Computed properties of WNb2S2Se2Te2 (P3m1)

WNb2S2Se2Te2 was modelled from WMo2S2Se2Te2 (P3m1) by rearranging the Se and Te atoms into a pattern of space group P3m1, then replacing Mo by Nb.

How was it computed?
The geometry is from r2SCAN+rVV10 (our DFT code, 500 eV cutoff) under symmetry constraints. Values from rVV10 (our DFT code) follow a separate relaxation.

Computing times, on virtual CPUs of a shared AMD EPYC server
Method | k-points | One run
r2SCAN+rVV10 (our DFT code) | 12×12×1 | 2.3 min on 2 CPUs
r2SCAN+rVV10 (VASP) | 12×12×1 | not given
rVV10 (our DFT code) | 12×12×1 | 2.5 min on 1 CPU
r2SCAN (our DFT code) | 12×12×1 | 1.8 min on 2 CPUs
HISS (our DFT code) | 7×7×1 | 2.6 min on 6 CPUs
HSE06 (our DFT code) | 7×7×1 | 2.5 min on 6 CPUs
One run is the wall time to compute the 18-atom cell from scratch, at fixed geometry with those k-points, plus any analysis of its bands, orbitals and charges, which differs between methods.

The formation energy's elemental references include the S8 molecule. The density of states is a broadened average over interpolated bands, and can be 20% or more from the value at the Fermi level itself.

Where are the atoms?
The crystal is trigonal (P3m1). Its primitive cell in fractional coordinates:
a, b, c = 3.404, 3.404, 40.988 Å; α, β, γ = 90°, 90°, 120°
S 0.3333 0.6667 0.0426
S 0.3333 0.6667 0.5399
S 0.3333 0.6667 0.4671
S 0.3333 0.6667 0.9699
Se 0 0 0.2981
Se 0.3333 0.6667 0.1303
Se 0.3333 0.6667 0.63
Se 0.3333 0.6667 0.7122
Te 0 0 0.7927
Te 0 0 0.3861
Te 0 0 0.8885
Te 0.3333 0.6667 0.2184
Nb 0 0 0.1705
Nb 0 0 0.6711
Nb 0.3333 0.6667 0.3383
Nb 0.3333 0.6667 0.8407
W 0 0 0.0063
W 0 0 0.5035

What does the calculation predict?
Property | r2SCAN+rVV10 | rVV10
Formation energy (eV/atom) | −0.723 | −0.587
Volume per atom (Å³) | 22.85 | 23.41
Density of states within 0.4 eV of E_F (states/eV per atom) | 0.58 | 0.64

It has no band gap in r2SCAN+rVV10, and the states at the Fermi level are mainly Nb d and Te p.